Tetragonal Nb2V2GeSi from first principles

This crystal was modelled from Hf2V2GeSi (P4mm; itself made from HfVSi by substitution) by replacing Hf by Nb.

PBEsol: plane-wave DFT, gave the structure
SevenNet-l3i5: machine-learned potential, relaxed for itself

Computing times, on virtual CPUs of a shared Intel Xeon (Granite Rapids) server
Method | k-points | One run
PBEsol | 10×10×5 | 62 s on 1 CPU
r2SCAN | 10×10×5 | 51 s on 1 CPU
SevenNet-l3i5 | n/a | 2.2 s on 1 CPU
One run is the wall time to compute the 6-atom cell from scratch, at fixed geometry with those k-points, plus any analysis of its bands, orbitals and charges, which differs between methods.

The density of states is a broadened average over interpolated bands, and can be 20% or more from the value at the Fermi level itself.

The crystal is tetragonal (P4mm). Its primitive cell in POSCAR format:
Nb2V2GeSi
1.0
3.5436 0 0
0 3.5436 0
0 0 7.0302
Si V Ge Nb
1 2 1 2
Direct
0 0 0.7425
0 0.5 0.9954
0.5 0 0.9954
0.5 0.5 0.2584
0 0 0.3653
0.5 0.5 0.643

At 0 K, SevenNet-l3i5 finds almost no stiffness against one strain.

Property | Method and value
Formation energy (eV/atom) | PBEsol gives −0.590, SevenNet-l3i5 gives −0.555
Volume per atom (Å³) | PBEsol gives 14.71, SevenNet-l3i5 gives 15.23
Density of states at E_F (states/eV per atom) | PBEsol gives 0.52

It has no band gap in PBEsol, and the states at the Fermi level are mainly V d and Nb d.